Sr2TiPbO6 (R-3)

This crystal was modelled from Ca2ZrPbO6 (R3) by replacing Ca by Sr, then replacing Zr by Ti.

Structure relaxed by PBEsol in our DFT code. Also run on that structure: G0W0@r2SCAN (VASP). Relaxed separately: the machine-learned potential SevenNet-0.

Computing times, on virtual CPUs of a shared AMD EPYC server
Method | k-points | One run
PBEsol (our DFT code) | 5×5×5 | 13 s on 1 CPU
r2SCAN (our DFT code) | 5×5×5 | 14 s on 1 CPU
HLE17 (VASP) | 5×5×5 | not given
CAM-B3LYP (VASP) | 3×3×3 | not given
HSE06 (our DFT code) | 3×3×3 | 28 s on 1 CPU
G0W0@r2SCAN (VASP) | 4×4×4 | not given
QSGW (VASP) | 2×2×2 | not given
G0W0+BSE (VASP) | 5×5×5 | not given
SevenNet-0 | n/a | under 1 s on 1 CPU
One run is the wall time to compute the 10-atom cell from scratch, at fixed geometry with those k-points, plus any analysis of its bands, orbitals and charges, which differs between methods. Semilocal runs correct the energies, forces and stresses of HSE06 (our DFT code) for a coarse k-mesh, and a single run's time leaves them out. The time of a method with +BSE in its name includes its semilocal bands and screening, but not the run whose gap it borrows.

The G0W0@r2SCAN gap is rough, as its basis and k-mesh aren't fully converged. Spin-orbit coupling is left out of the properties listed below, though the crystal holds Pb. A static permittivity above about 25 can be sensitive to the pseudopotential for Ti. Programs then differ by 10 to 40%, and two that agree can share an error.

The crystal is trigonal (R-3). Its primitive cell in extended XYZ format, in Å:
10
Lattice="2.874 1.6593 4.5997 -2.874 1.6593 4.5997 0 -3.3186 4.5997" pbc="T T T"
O 1.327 2.106 7.394
O 1.16 -2.202 7.394
O -2.487 0.096 7.394
O -1.16 -1.116 5.015
O -0.387 1.563 5.015
O 1.547 -0.447 5.015
Sr 0 0 0.489
Sr 0 0 7.32
Ti 0 0 3.905
Pb 0 0 10.804

Property | PBEsol | G0W0@r2SCAN | SevenNet-0
Band gap (eV) | 1.96 | 3.22 | n/a
Formation energy (eV/atom) | −2.490 | n/a | −2.428
Volume per atom (Å³) | 13.16 | n/a | 13.69
Mean static permittivity | 76.6 | n/a | n/a

In PBEsol the gap is indirect; the valence edge is mainly O p; the conduction edge is mainly Ti d, Pb s and O p. QSGW tends to overestimate gaps. The self-consistent QSGW in the program VASP gives a band gap of 4.46 eV. CAM-B3LYP typically makes a semiconductor's gap 2.5 eV too wide. The hybrid CAM-B3LYP in the program VASP disagrees on the band gap, giving 6.29 eV. r2SCAN in our DFT code disagrees on the mean static permittivity, giving 52.9. Excitons were added by the Bethe-Salpeter equation (G0W0+BSE, in VASP), on r2SCAN bands moved rigidly to the gap of G0W0@r2SCAN. The equation's k-mesh and limited bands can put its refractive index 5% off, or 10% near the absorption edge. Too narrow a borrowed gap puts the excitons too low by as much, and an index too high. In G0W0+BSE, the mean refractive index at 589 nm is 2.49.

At 0 K, PBEsol finds a vibration that is very soft or unstable.